Relaxed structures: BaBi2Ta2O9

In BaBi2Ta2O9, every Ba atom was replaced by Ca or Pb. Each began in the structure of BaBi2Ta2O9, and the atoms and the lattice relaxed within its symmetry.

BaBi2Ta2O9 (I4/mmm), unstable to distortion according to a learned potential, relaxed in r2SCAN (VASP):
{"group": "I4/mmm", "cell": {"a": 3.941, "c": 24.801}, "sites": [["Ba", "2a", 0, 0, 0], ["Bi", "4e", 0, 0, 0.2012], ["O", "2b", 0, 0, 0.5], ["O", "4d", 0, 0.5, 0.25], ["O", "4e", 0, 0, 0.3356], ["O", "8g", 0, 0.5, 0.0815], ["Ta", "4e", 0, 0, 0.4111]]}

BaBi2Ta2O9 (I4/mmm), unstable to distortion according to a learned potential, relaxed in PBEsol (VASP):
{"group": "I4/mmm", "cell": {"a": 3.931, "c": 24.61}, "sites": [["Ba", "2a", 0, 0, 0], ["Bi", "4e", 0, 0, 0.2008], ["O", "2b", 0, 0, 0.5], ["O", "4d", 0, 0.5, 0.25], ["O", "4e", 0, 0, 0.3352], ["O", "8g", 0, 0.5, 0.0811], ["Ta", "4e", 0, 0, 0.4114]]}

BaBi2Ta2O9 (I4/mmm), unstable to distortion according to a learned potential, relaxed in SCAN (VASP):
{"group": "I4/mmm", "cell": {"a": 3.928, "c": 24.719}, "sites": [["Ba", "2a", 0, 0, 0], ["Bi", "4e", 0, 0, 0.2011], ["O", "2b", 0, 0, 0.5], ["O", "4d", 0, 0.5, 0.25], ["O", "4e", 0, 0, 0.3354], ["O", "8g", 0, 0.5, 0.0819], ["Ta", "4e", 0, 0, 0.4107]]}

CaBi2Ta2O9 (I4/mmm), unstable to distortion according to a learned potential, relaxed in r2SCAN (VASP) (doubtful: two programs disagree under PBEsol):
{"group": "I4/mmm", "cell": {"a": 3.89, "c": 24.642}, "sites": [["Bi", "4e", 0, 0, 0.1999], ["Ca", "2a", 0, 0, 0], ["O", "2b", 0, 0, 0.5], ["O", "4d", 0, 0.5, 0.25], ["O", "4e", 0, 0, 0.3387], ["O", "8g", 0, 0.5, 0.0746], ["Ta", "4e", 0, 0, 0.4155]]}

CaBi2Ta2O9 (I4/mmm), unstable to distortion according to a learned potential, relaxed in PBEsol (VASP) (doubtful: two programs disagree under PBEsol):
{"group": "I4/mmm", "cell": {"a": 3.882, "c": 24.513}, "sites": [["Bi", "4e", 0, 0, 0.1996], ["Ca", "2a", 0, 0, 0], ["O", "2b", 0, 0, 0.5], ["O", "4d", 0, 0.5, 0.25], ["O", "4e", 0, 0, 0.3381], ["O", "8g", 0, 0.5, 0.0745], ["Ta", "4e", 0, 0, 0.4154]]}

PbBi2Ta2O9 (I4/mmm), unstable to distortion according to a learned potential, relaxed in PBEsol (VASP):
{"group": "I4/mmm", "cell": {"a": 3.911, "c": 24.607}, "sites": [["Bi", "4e", 0, 0, 0.2004], ["O", "2b", 0, 0, 0.5], ["O", "4d", 0, 0.5, 0.25], ["O", "4e", 0, 0, 0.3361], ["O", "8g", 0, 0.5, 0.0797], ["Pb", "2a", 0, 0, 0], ["Ta", "4e", 0, 0, 0.4125]]}

PbBi2Ta2O9 (I4/mmm), unstable to distortion according to a learned potential, relaxed in SCAN (VASP):
{"group": "I4/mmm", "cell": {"a": 3.9, "c": 24.692}, "sites": [["Bi", "4e", 0, 0, 0.2004], ["O", "2b", 0, 0, 0.5], ["O", "4d", 0, 0.5, 0.25], ["O", "4e", 0, 0, 0.3367], ["O", "8g", 0, 0.5, 0.0795], ["Pb", "2a", 0, 0, 0], ["Ta", "4e", 0, 0, 0.4124]]}

PbBi2Ta2O9 (I4/mmm), held on the lattice of BaBi2Ta2O9, relaxed in r2SCAN (VASP):
{"group": "I4/mmm", "cell": {"a": 3.941, "c": 24.799}, "sites": [["Bi", "4e", 0, 0, 0.201], ["O", "2b", 0, 0, 0.5], ["O", "4d", 0, 0.5, 0.25], ["O", "4e", 0, 0, 0.3371], ["O", "8g", 0, 0.5, 0.0797], ["Pb", "2a", 0, 0, 0], ["Ta", "4e", 0, 0, 0.4128]]}

PbBi2Ta2O9 (I4/mmm), held on the lattice of BaBi2Ta2O9, relaxed in PBEsol (VASP):
{"group": "I4/mmm", "cell": {"a": 3.931, "c": 24.61}, "sites": [["Bi", "4e", 0, 0, 0.2006], ["O", "2b", 0, 0, 0.5], ["O", "4d", 0, 0.5, 0.25], ["O", "4e", 0, 0, 0.3364], ["O", "8g", 0, 0.5, 0.0796], ["Pb", "2a", 0, 0, 0], ["Ta", "4e", 0, 0, 0.4128]]}
